Relaxed structures: BaO2

The amount of Sc in BaO2 was varied, by putting it in place of one Ba atom in cells of 60, 36 and 24 atoms. In each cell the atoms and the lattice relaxed.

Sc substituting for Ba in BaO2 (I4/mmm), 5% Sc, spin-polarized, relaxed in HSE06:
60
Lattice="7.6179 -3.8115 6.8316 -7.6164 3.8132 6.831 -3.8015 -7.6101 -6.8326" pbc="T T T"
O -3.801 -7.609 -4.159
Ba -5.717 -5.721 -3.462
Ba -1.939 -5.728 -3.418
O 0.038 -7.65 -2.685
O -3.803 -3.799 -2.7
O -1.949 -5.665 -0.759
O -5.783 -5.722 -0.75
O 2.307 -9.904 -0.571
O -2.033 -2.028 -0.571
Ba -3.801 -7.608 -0.052
Ba -0.072 -7.485 0.004
Ba -3.928 -3.875 -0.039
Ba -7.683 -3.82 0.009
Ba 0.007 -3.735 0.006
O -1.363 -1.358 0.546
O 1.738 -9.335 0.645
O -5.737 -5.745 0.707
O 1.908 -5.71 0.728
O -1.92 -5.623 0.698
O -5.709 -1.898 0.714
O -0.011 -7.6 2.687
O 3.848 -7.617 2.675
O -7.61 -3.775 2.689
O -3.766 -3.775 2.655
O -0.03 -3.8 2.676
O -3.807 -0.021 2.69
Ba -5.646 -5.77 3.394
Ba -1.957 -5.747 3.44
Ba 1.907 -5.71 3.411
Ba -5.709 -1.897 3.406
Ba -1.862 -1.881 3.413
Ba 1.915 -1.887 3.372
O -0.017 -7.626 4.145
O -3.817 -3.801 4.114
O -0.001 -3.812 4.132
O 3.835 -3.795 4.145
O -7.601 0.008 4.114
O -3.839 0.043 4.146
O 0 0.001 4.137
O -3.788 -7.596 4.609
O 1.909 -5.709 6.089
O -5.709 -1.895 6.102
O -1.852 -1.941 6.071
O 1.983 -1.884 6.082
O -1.765 -5.577 6.262
O -6.106 2.298 6.261
Sc -3.798 -7.605 6.505
Ba -3.808 -3.872 6.835
Ba 3.883 -3.787 6.841
Ba 0.128 -3.731 6.793
Ba -3.728 -0.121 6.835
O -2.434 -6.246 7.381
O -1.883 -1.987 7.528
O 1.939 -1.861 7.539
O -5.538 1.728 7.477
O -0.01 -0.008 9.3
O -0.034 -3.833 9.487
O -3.791 -0.006 9.519
Ba 1.846 -1.837 10.227
Ba -1.848 -1.864 10.267

Sc substituting for Ba in BaO2 (I4/mmm), 5% Sc, spin-polarized, relaxed in PBEsol:
60
Lattice="7.5618 -3.7847 6.7097 -7.5614 3.7851 6.7095 -3.7727 -7.5533 -6.71" pbc="T T T"
Ba -5.671 -5.68 -3.4
Ba -1.919 -5.68 -3.364
O 0.037 -7.595 -2.622
O -3.774 -3.77 -2.635
O -5.736 -5.689 -0.757
O -1.941 -5.62 -0.761
O 2.298 -9.843 -0.577
O -2.028 -2.022 -0.571
Ba -3.772 -7.551 -0.024
Ba -0.073 -7.425 0
Ba -7.62 -3.792 0.003
Ba -3.9 -3.845 -0.038
Ba 0.006 -3.716 0.002
O 1.71 -9.256 0.639
O -1.374 -1.369 0.585
O -5.698 -5.706 0.71
O 1.895 -5.67 0.73
O -1.917 -5.584 0.707
O -5.667 -1.884 0.718
O 0 0 2.534
O 3.826 -7.555 2.609
O -0.009 -7.544 2.619
O -3.742 -3.752 2.593
O -0.034 -3.778 2.61
O -7.554 -3.745 2.621
O -3.782 -0.022 2.623
Ba -5.606 -5.725 3.329
Ba 1.893 -5.668 3.348
Ba -5.668 -1.883 3.344
Ba -1.855 -1.874 3.348
Ba 1.897 -1.874 3.31
Ba -1.95 -5.715 3.381
O 0 0 4.012
O -0.009 -7.576 4.086
O -3.792 -3.77 4.061
O -0.004 -3.788 4.076
O 3.802 -3.76 4.086
O -7.543 0.006 4.062
O -3.811 0.044 4.089
O -3.742 -7.521 4.555
O -1.832 -1.93 5.948
O 1.896 -5.667 5.962
O -5.667 -1.881 5.973
O 1.967 -1.86 5.954
O -6.074 2.288 6.133
O -1.731 -5.516 6.154
Ba -3.78 -3.838 6.708
Ba 3.846 -3.76 6.714
Ba 0.131 -3.701 6.673
Ba -3.697 -0.126 6.71
O -2.401 -6.185 7.289
O -5.487 1.699 7.348
O -1.861 -1.973 7.415
O 1.929 -1.839 7.421
O -0.019 -0.018 9.171
O -0.03 -3.802 9.303
O -3.766 -0.007 9.329
Ba 1.834 -1.826 10.04
Ba -1.828 -1.842 10.083
Sc -0.001 0 13.183

Sc substituting for Ba in BaO2 (I4/mmm), 5% Sc, spin-polarized, relaxed in r2SCAN:
60
Lattice="7.6235 -3.8143 6.8214 -7.6237 3.814 6.8215 -3.8065 -7.6177 -6.8212" pbc="T T T"
Ba -5.718 -5.727 -3.456
Ba -1.937 -5.734 -3.426
O 0.032 -7.653 -2.669
O -3.8 -3.804 -2.682
O -5.781 -5.728 -0.762
O -1.948 -5.668 -0.768
O 2.305 -9.918 -0.585
O -2.019 -2.014 -0.597
Ba -3.806 -7.615 -0.046
Ba -0.067 -7.503 0
Ba -3.922 -3.873 -0.036
Ba -7.687 -3.825 0.007
Ba 0.005 -3.749 0.004
O -1.376 -1.37 0.584
O 1.745 -9.356 0.668
O -5.745 -5.749 0.716
O 1.91 -5.716 0.737
O -1.928 -5.64 0.711
O -5.714 -1.901 0.726
O -3.777 -3.785 2.642
O -0.001 -0.001 2.615
O -0.012 -7.611 2.67
O 3.855 -7.611 2.662
O -7.607 -3.792 2.674
O -0.036 -3.819 2.664
O -3.826 -0.012 2.676
Ba -5.655 -5.774 3.392
Ba -1.962 -5.76 3.441
Ba 1.907 -5.716 3.405
Ba -5.716 -1.901 3.403
Ba -1.872 -1.885 3.401
Ba 1.909 -1.891 3.366
O -0.008 -7.637 4.149
O -3.818 -3.798 4.122
O -0.01 -3.818 4.141
O 3.827 -3.794 4.148
O -7.614 -0.004 4.12
O -0.001 0.001 4.103
O -3.841 0.038 4.155
O -3.781 -7.592 4.625
O 1.909 -5.716 6.07
O -5.715 -1.9 6.08
O -1.859 -1.947 6.053
O 1.98 -1.882 6.059
O -1.765 -5.581 6.247
O -6.119 2.295 6.237
Ba -3.812 -3.873 6.822
Ba 3.877 -3.791 6.829
Ba 0.122 -3.735 6.788
Ba -3.738 -0.113 6.822
O -2.439 -6.255 7.392
O -1.885 -1.981 7.531
O 1.943 -1.86 7.537
O -5.557 1.734 7.489
O -0.016 -0.015 9.298
O -0.029 -3.834 9.462
O -3.798 -0.005 9.491
Ba 1.847 -1.843 10.216
Ba -1.849 -1.861 10.254
Sc -0.006 -0.005 13.357

Sc substituting for Ba in BaO2 (I4/mmm), 8.33% Sc, spin-polarized, relaxed in HSE06:
36
Lattice="-3.787 3.7165 6.7779 -3.7562 3.8064 -6.8108 -5.7848 -5.7842 3.4479" pbc="T T T"
O -7.352 0.157 -3.959
Ba -5.56 1.992 -3.436
Ba -1.86 1.863 -3.279
O -8.011 -0.603 -2.903
O -5.772 1.806 -0.786
O -5.746 -2.007 -0.689
O -9.537 1.764 -0.741
O -9.516 -1.939 -0.61
O -2.139 2.078 -0.472
Ba -7.616 -0.116 0.022
Ba -3.74 -0.046 0.021
Ba -7.664 3.703 -0.021
Ba -3.93 3.917 -0.034
O -1.393 1.305 0.521
O -9.528 1.74 0.716
O -5.699 1.866 0.669
O -6.16 5.892 0.679
O -5.766 -1.959 0.766
O -9.554 -1.941 0.848
O -3.827 3.632 2.487
O -7.636 -0.083 2.723
O -3.801 -0.034 2.661
O -11.612 0.136 2.704
O -7.551 3.69 2.68
Ba -1.903 1.862 3.325
Ba -5.76 -2.118 3.422
Ba -9.502 1.845 3.428
Ba -5.687 1.802 3.375
O -3.808 -0.055 4.116
O -7.58 3.685 4.137
O -7.621 -0.101 4.182
O -5.246 2.177 6.22
Ba -7.776 -0.251 6.861
O -5.86 1.613 7.417
O -9.567 -1.698 8.126
Sc -9.45 -2.185 9.973

Sc substituting for Ba in BaO2 (I4/mmm), 8.33% Sc, spin-polarized, relaxed in PBEsol:
36
Lattice="-3.7636 3.6951 6.6619 -3.7341 3.7804 -6.6926 -5.7338 -5.7308 3.3865" pbc="T T T"
O -7.295 0.163 -3.901
Ba -5.52 1.98 -3.371
Ba -1.85 1.851 -3.24
O -7.937 -0.578 -2.807
O -5.713 1.806 -0.787
O -5.696 -1.989 -0.702
O -9.451 -1.909 -0.679
O -9.466 1.764 -0.743
O -2.145 2.081 -0.469
Sc -7.379 7.358 -0.207
Ba -7.555 -0.102 0.016
Ba -3.719 -0.047 0.015
Ba -7.611 3.681 -0.025
O -1.394 1.311 0.539
O -9.464 1.733 0.722
O -5.664 1.851 0.679
O -6.096 5.84 0.688
O -9.458 -1.907 0.791
O -5.716 -1.94 0.761
O -3.794 3.604 2.47
O -3.784 -0.042 2.597
O -11.536 0.157 2.636
O -7.5 3.673 2.608
O -7.573 -0.078 2.654
Ba -1.9 1.848 3.249
Ba -5.637 1.81 3.312
Ba -5.714 -2.085 3.356
Ba -9.644 -1.83 3.376
Ba -9.428 1.835 3.357
O -7.558 -0.094 4.121
O -3.781 -0.056 4.06
O -7.531 3.667 4.073
O -5.211 2.173 6.105
Ba -7.72 -0.247 6.732
O -5.825 1.599 7.313
O -9.534 -1.634 8.026

Sc substituting for Ba in BaO2 (I4/mmm), 8.33% Sc, spin-polarized, relaxed in r2SCAN:
36
Lattice="-3.7937 3.7256 6.7625 -3.7692 3.8168 -6.7995 -5.7736 -5.7746 3.4391" pbc="T T T"
O -7.362 0.161 -3.977
Ba -5.57 1.998 -3.427
Ba -1.869 1.872 -3.284
O -8.013 -0.579 -2.87
O -9.542 1.791 -0.753
O -5.753 1.835 -0.794
O -5.735 -1.996 -0.707
O -9.515 -1.926 -0.674
O -2.158 2.092 -0.478
Ba -7.615 -0.095 0.003
Ba -3.751 -0.042 0.02
Ba -7.67 3.72 -0.019
Ba -3.949 3.938 -0.034
O -1.4 1.311 0.533
O -9.54 1.755 0.723
O -5.709 1.872 0.683
O -6.14 5.91 0.688
O -9.539 -1.91 0.809
O -5.759 -1.946 0.767
O -3.83 3.646 2.483
O -3.82 -0.045 2.649
O -7.631 -0.072 2.699
O -11.642 0.154 2.671
O -7.561 3.703 2.657
Ba -1.912 1.863 3.297
Ba -5.754 -2.098 3.407
Ba -5.686 1.824 3.38
Ba -9.514 1.851 3.409
O -3.809 -0.054 4.123
O -7.597 3.701 4.132
O -7.621 -0.09 4.178
O -5.257 2.185 6.202
Sc -3.677 3.606 6.551
Ba -7.77 -0.234 6.845
O -5.85 1.636 7.445
O -9.59 -1.671 8.135

Sc substituting for Ba in BaO2 (I4/mmm), 12.5% Sc, spin-polarized, relaxed in HSE06:
24
Lattice="-7.5254 -0.0552 0.0227 -0.0551 -7.5245 -0.0207 -3.8111 -3.7708 6.9219" pbc="T T T"
Ba -7.514 -3.753 0.055
Ba -3.836 -0.077 0.055
O -6.251 -1.338 0.484
O -1.469 -6.113 0.653
O -5.576 -5.533 0.686
O -2.058 -2.013 0.688
O -3.867 -3.725 2.393
O -3.853 -7.514 2.73
O -7.602 -3.791 2.752
O -7.606 -7.564 2.893
Ba -5.684 -5.621 3.436
Ba -5.684 -1.906 3.424
Ba -1.97 -1.908 3.437
Ba -9.49 -5.68 3.553
O -3.873 -7.544 4.191
O -7.568 -3.772 4.213
O -7.591 -7.579 4.35
O -3.722 -3.864 4.565
O -5.568 -9.603 6.164
O -9.903 -9.787 6.333
O -5.386 -5.264 6.337
O -9.32 -5.852 6.382
Sc -3.939 -3.652 6.453
Ba -7.47 -7.704 6.849

Sc substituting for Ba in BaO2 (I4/mmm), 12.5% Sc, spin-polarized, relaxed in PBEsol:
24
Lattice="-7.474 -0.0467 0.0229 -0.0467 -7.474 -0.0232 -3.7817 -3.7387 6.7808" pbc="T T T"
Ba -7.465 -3.723 0.039
Ba -3.806 -0.065 0.039
O -6.196 -1.333 0.519
O -1.471 -6.058 0.663
O -5.541 -5.486 0.692
O -2.045 -1.99 0.691
O -3.846 -3.683 2.36
O -3.82 -7.453 2.653
O -7.55 -3.756 2.676
O -7.545 -7.505 2.766
Ba -5.639 -1.891 3.332
Ba -5.644 -5.577 3.368
Ba -1.949 -5.581 3.436
Ba -1.952 -1.886 3.367
O -3.84 -7.487 4.121
O -7.516 -3.736 4.144
O -7.54 -7.51 4.234
O -3.666 -3.862 4.491
O -5.522 -9.528 6.018
O -9.831 -9.716 6.184
O -5.333 -5.218 6.184
O -9.239 -5.811 6.252
Sc -3.906 -3.622 6.378
Ba -7.407 -7.645 6.729

Sc substituting for Ba in BaO2 (I4/mmm), 12.5% Sc, spin-polarized, relaxed in r2SCAN:
24
Lattice="-7.5331 -0.0423 0.0262 -0.0423 -7.5332 -0.0251 -3.8119 -3.7646 6.8894" pbc="T T T"
Ba -3.835 -0.064 0.05
Ba -7.521 -3.748 0.05
O -6.252 -1.332 0.514
O -1.474 -6.109 0.664
O -5.583 -5.535 0.706
O -2.051 -2.002 0.705
O -3.864 -3.72 2.385
O -3.847 -7.51 2.706
O -7.607 -3.78 2.732
O -7.606 -7.554 2.826
Ba -5.685 -5.616 3.428
Ba -5.686 -1.899 3.388
Ba -1.969 -1.899 3.427
Ba -1.962 -5.623 3.497
O -3.867 -7.545 4.186
O -7.574 -3.759 4.211
O -7.59 -7.57 4.305
O -3.716 -3.87 4.562
O -5.553 -9.607 6.115
O -9.9 -9.779 6.289
O -9.317 -5.844 6.35
O -5.382 -5.26 6.289
Sc -3.938 -3.646 6.454
Ba -7.461 -7.702 6.819
